Mg3ZrTa2Zn3Sn3 (P-1)

This crystal was modelled from MgZrZnSn (Pmmm) by replacing 66.7% of the Zr by Ta in an ordered pattern.

We optimised the atoms and lattice with plane-wave PBEsol, keeping the symmetry. For comparison we relaxed it with the hybrid HSE06, the machine-learned potential PET-MAD-S 1.6 and r2SCAN.

Computing times, on virtual CPUs of a shared AMD EPYC server
Method | k-points | One run
PBEsol | 6×6×5 | 98 s on 1 CPU
r2SCAN | 6×6×5 | 2.1 min on 1 CPU
HSE06 | 6×6×5 | 5.7 min on 8 CPUs
PET-MAD-S 1.6 | n/a | under 1 s on 1 CPU
One run is the wall time to compute the 12-atom cell from scratch, at fixed geometry with those k-points, plus any analysis of its bands, orbitals and charges, which differs between methods.

HSE06 tends to make a metal's bands too wide and its moments too large, so a GGA is often nearer to measurement. The density of states is a broadened average over interpolated bands, and can be 20% or more from the value at the Fermi level itself.

data_Mg3ZrTa2Zn3Sn3
_symmetry_space_group_name_H-M 'P-1'
_symmetry_Int_Tables_number 2
_cell_length_a 5.851
_cell_length_b 5.885
_cell_length_c 7.252
_cell_angle_alpha 88.28
_cell_angle_beta 88.82
_cell_angle_gamma 61.23
loop_
_atom_site_label
_atom_site_fract_x
_atom_site_fract_y
_atom_site_fract_z
Mg1 0.1725 0.1665 0.3401
Mg2 0.5 0.5 0
Zn1 0.6642 0.1721 0.339
Zn2 0 0.5 0
Ta1 0.3267 0.3296 0.6825
Zr1 0 0 0
Sn1 0.1777 0.6583 0.343
Sn2 0.5 0 0

Property | PBEsol | HSE06 | PET-MAD-S 1.6 | r2SCAN
Formation energy (eV/atom) | −0.042 | −0.027 | −0.038 | −0.015
Volume per atom (Å³) | 18.23 | 18.58 | 18.76 | 18.51
Bulk modulus (GPa) | 97 | n/a | 85 | 97
Density of states within 0.4 eV of E_F (states/eV per atom) | 0.53 | 0.40 | n/a | 0.48
Shear modulus (GPa) | 52 | n/a | 35 | 55
Debye temperature from elasticity (K) | 318 | n/a | 263 | 326

It has no band gap in PBEsol. It has none in HSE06 either.

At 0 K, PBEsol finds no imaginary vibration at the zone centre.